Crystal record: SnFeGe (Ima2)

The starting structure is that of FeGe2 (I4/mcm), with half of the Ge replaced by Sn in one ordered arrangement.

How was it computed?
The geometry is from PBE (GPAW, 550 eV cutoff) under symmetry constraints. Single-point runs followed with r2SCAN (VASP).

Computing times, on virtual CPUs of a shared server
Method | k-points | One run
PBE (GPAW) | 9×9×9 | 2.3 min on 8 CPUs
r2SCAN (VASP) | 9×9×9 | not given
One run is the wall time to compute the 6-atom cell from scratch, at fixed geometry with those k-points, plus any analysis of its bands, orbitals and charges, which differs between methods.

The density of states is a broadened average over interpolated bands, and can be 20% or more from the value at the Fermi level itself. The spins were started parallel.

Where are the atoms?
data_SnFeGe
_symmetry_space_group_name_H-M 'Ima2'
_symmetry_Int_Tables_number 46
_cell_length_a 5.134
_cell_length_b 6.272
_cell_length_c 6.244
_cell_angle_alpha 90
_cell_angle_beta 90
_cell_angle_gamma 90
loop_
_atom_site_label
_atom_site_fract_x
_atom_site_fract_y
_atom_site_fract_z
Fe1 0 0 0.2429
Ge1 0.25 0.6633 0.4134
Sn1 0.25 0.345 0.0937

What is known of its stability?
At 0 K, local-orbital LDA in the program CP2K finds no imaginary vibration at the zone centre. In PBE an antiparallel order lies 38 meV per Fe atom lower.

What does the calculation predict?
Property | Method and value
Formation energy (eV/atom) | PBE gives 0.017
Spin moment per atom (μB) | PBE gives 0.47, r2SCAN gives 0.64
Volume per atom (Å³) | PBE gives 16.76
Density of states within 0.4 eV of E_F (states/eV per atom) | PBE gives 0.59, r2SCAN gives 0.45

It has no band gap in PBE, and the states at the Fermi level are mainly Fe d.